Relaxed structures: Mn2Fe2N

A uniaxial stress strained Mn2Fe2N along [010]. Positive strain is tensile. The atoms and the rest of the lattice relaxed, so that the only stress is the imposed one.

Mn2Fe2N (Pmma), +1.5% uniaxial strain along [010], spin-polarized, relaxed in PBEsol (VASP) (doubtful):
{"group": "Pmma", "cell": {"a": 5.173, "b": 3.744, "c": 5.2}, "sites": [["Fe", "2d", 0, 0.5, 0.5], ["Fe", "2e", 0.25, 0, 0.2615], ["Mn", "2b", 0, 0.5, 0], ["Mn", "2e", 0.25, 0, 0.7627], ["N", "2f", 0.25, 0.5, 0.7491]]}
